Relaxed structures: ScNbS2Se2

One point defect at a time was put into ScNbS2Se2: Sc vacancy; S-on-Se antisite (next to 3 Sc); S interstitial. The perfect cell has 24 atoms. Its lattice was held, and the atoms relaxed.

ScNbS2Se2 (P3m1), relaxed in PBE+D3(BJ) (VASP):
{"group": "P3m1", "cell": {"a": 3.421, "c": 12.11}, "sites": [["Nb", "1a", 0, 0, 0.7337], ["S", "1b", "1/3", "2/3", 0.3945], ["S", "1c", "2/3", "1/3", 0.611], ["Sc", "1a", 0, 0, 0.2744], ["Se", "1b", "1/3", "2/3", 0.1106], ["Se", "1c", "2/3", "1/3", 0.8757]]}

A neutral Sc vacancy in ScNbS2Se2 (P3m1), 24-atom cell, relaxed in PBE+D3(BJ) (VASP):
{"group": "P3m1", "cell": {"a": 6.841, "c": 12.11}, "sites": [["Nb", "1a", 0, 0, 0.7336], ["Nb", "3d", 0.5059, 0.0118, 0.7259], ["S", "1b", "1/3", "2/3", 0.6071], ["S", "1c", "2/3", "1/3", 0.4127], ["S", "3d", 0.1536, 0.3072, 0.3941], ["S", "3d", 0.3237, 0.1618, 0.6075], ["Sc", "3d", 0.5014, 0.0027, 0.2938], ["Se", "1b", "1/3", "2/3", 0.8587], ["Se", "1c", "2/3", "1/3", 0.13], ["Se", "3d", 0.213, 0.4259, 0.0997], ["Se", "3d", 0.3356, 0.1678, 0.8735]]}

A neutral S-on-Se antisite (next to 3 Sc) in ScNbS2Se2 (P3m1), 24-atom cell, relaxed in PBE+D3(BJ) (VASP):
{"group": "P3m1", "cell": {"a": 6.841, "c": 12.11}, "sites": [["Nb", "1b", "1/3", "2/3", 0.7364], ["Nb", "3d", 0.3222, 0.1611, 0.733], ["S", "1a", 0, 0, 0.1338], ["S", "1a", 0, 0, 0.397], ["S", "1c", "2/3", "1/3", 0.6152], ["S", "3d", 0.1689, 0.3377, 0.6103], ["S", "3d", 0.5001, 0.0002, 0.3915], ["Sc", "1b", "1/3", "2/3", 0.2729], ["Sc", "3d", 0.3286, 0.1643, 0.2705], ["Se", "1c", "2/3", "1/3", 0.8709], ["Se", "3d", 0.166, 0.332, 0.8783], ["Se", "3d", 0.5009, 0.0019, 0.1077]]}

A neutral S interstitial in ScNbS2Se2 (P3m1), 24-atom cell, relaxed in PBE+D3(BJ) (VASP):
25
Lattice="6.8414 0 0 -3.4207 5.9248 0 0 0 12.11" pbc="T T T"
Se 0.002 2.055 1.326
Se 4.887 0.225 1.467
Se 2.583 1.269 1.463
Se -0.593 4.672 1.466
S 3.419 4.036 1.828
Sc -0.019 0.069 3.481
Sc 1.733 3.03 3.472
Sc -1.709 3.069 3.472
Sc 3.424 0.081 3.82
S 0 2.059 4.888
S 3.436 2.151 4.949
S -1.796 4.983 4.951
S 1.785 4.956 4.951
S 1.671 1.079 7.398
S 5.158 1.088 7.399
S 0.002 3.989 7.399
S 3.417 4.027 7.351
Nb 3.416 0.077 8.802
Nb 6.827 0.008 8.859
Nb -1.769 3.082 8.858
Nb 1.771 3.064 8.859
Se 1.694 1.043 10.516
Se 5.115 1.084 10.515
Se 0.019 4.026 10.515
Se 3.417 4.026 10.635
